Relaxed structures: CoPd

Biaxial strain was applied to CoPd in the (10-10) plane. Positive strain is tensile. Indices refer to the conventional cell of the ordered crystal (R-3m). On the cubic axes of the simpler crystal in which Co and Pd aren't told apart, (10-10) is of the type {211}. The atoms and the rest of the lattice relaxed, so that the only stress is the imposed one.

CoPd (R-3m), -1.5% biaxial strain in the (10-10) plane, spin-polarized, relaxed in PBEsol (Quantum ESPRESSO):
{"group": "C2/m", "cell": {"a": 4.647, "b": 2.607, "c": 4.457, "beta": 110.97}, "sites": [["Co", "2a", 0, 0, 0], ["Pd", "2d", 0, 0.5, 0.5]]}

CoPd (R-3m), -0.75% biaxial strain in the (10-10) plane, spin-polarized, relaxed in PBEsol (Quantum ESPRESSO):
{"group": "C2/m", "cell": {"a": 4.615, "b": 2.627, "c": 4.475, "beta": 110.41}, "sites": [["Co", "2a", 0, 0, 0], ["Pd", "2d", 0, 0.5, 0.5]]}

CoPd (R-3m), +0.75% biaxial strain in the (10-10) plane, spin-polarized, relaxed in PBEsol (Quantum ESPRESSO):
{"group": "C2/m", "cell": {"a": 4.555, "b": 2.667, "c": 4.513, "beta": 109.36}, "sites": [["Co", "2a", 0, 0, 0], ["Pd", "2d", 0, 0.5, 0.5]]}

CoPd (R-3m), +1.5% biaxial strain in the (10-10) plane, spin-polarized, relaxed in PBEsol (Quantum ESPRESSO):
{"group": "C2/m", "cell": {"a": 4.529, "b": 2.687, "c": 4.532, "beta": 108.86}, "sites": [["Co", "2a", 0, 0, 0], ["Pd", "2d", 0, 0.5, 0.5]]}

CoPd (R-3m), +1.5% biaxial strain in the (10-10) plane, other dimensions held, spin-polarized, relaxed in PBEsol (Quantum ESPRESSO):
{"group": "C2/m", "cell": {"a": 4.585, "b": 2.687, "c": 4.553, "beta": 109.61}, "sites": [["Co", "2a", 0, 0, 0], ["Pd", "2d", 0, 0.5, 0.5]]}
